MnPbCl6 (R3)

MnPbCl6 was built from MnGeCl6 (R3; itself made from FeCl3 by substitution) by replacing Ge by Pb.

VASP relaxed the cell in rev-vdW-DF2, with PBE PAW potentials (Cl, Mn_pv, Pb_d), a 500 eV cutoff, Gaussian smearing of 0.1 eV. That geometry also served for LDA (GPAW).

Computing times, on virtual CPUs of a shared server
Method | k-points | One run
rev-vdW-DF2 (VASP) | 8×8×8 | not given
LDA (GPAW) | 8×8×8 | 4.1 min on 8 CPUs
r2SCAN (VASP) | 8×8×8 | not given
One run is the wall time to compute the 8-atom cell from scratch, at fixed geometry with those k-points, plus any analysis of its bands, orbitals and charges, which differs between methods.

Spin-orbit coupling is left out of the properties listed below, though the crystal holds Pb. The formation energy's elemental references include antiferromagnetic fcc Mn. The spins were started parallel, and another order may lie lower.

data_MnPbCl6
_symmetry_space_group_name_H-M 'R3'
_symmetry_Int_Tables_number 146
_cell_length_a 6.66
_cell_length_b 6.66
_cell_length_c 15.956
_cell_angle_alpha 90
_cell_angle_beta 90
_cell_angle_gamma 120
loop_
_atom_site_label
_atom_site_fract_x
_atom_site_fract_y
_atom_site_fract_z
Cl1 0.3083 0.2308 0.2555
Cl2 0.0274 0.4245 0.0874
Mn1 0 0 0.3373
Pb1 0 0 0.6341

Mn has 6 Cl at 2.26 to 2.29 Å; Pb has 6 Cl at 2.89 to 2.91 Å.

Property | rev-vdW-DF2 | LDA
Band gap (eV) | 1.18 | 1.13
Formation energy (eV/atom) | −1.113 | n/a
Spin moment per atom (μB) | 0.37 | 0.38
Volume per atom (Å³) | 25.54 | n/a
Harmonic-mean electron mass (m_e) | 1.251 | 1.200
Harmonic-mean hole mass (m_e) | 2.97 | 2.65

In rev-vdW-DF2 the valence edge is mainly Cl p; the conduction edge is mainly Mn d and Cl p. Local-orbital LDA in the program SIESTA disagrees on the harmonic-mean electron mass, giving 2.381 m_e.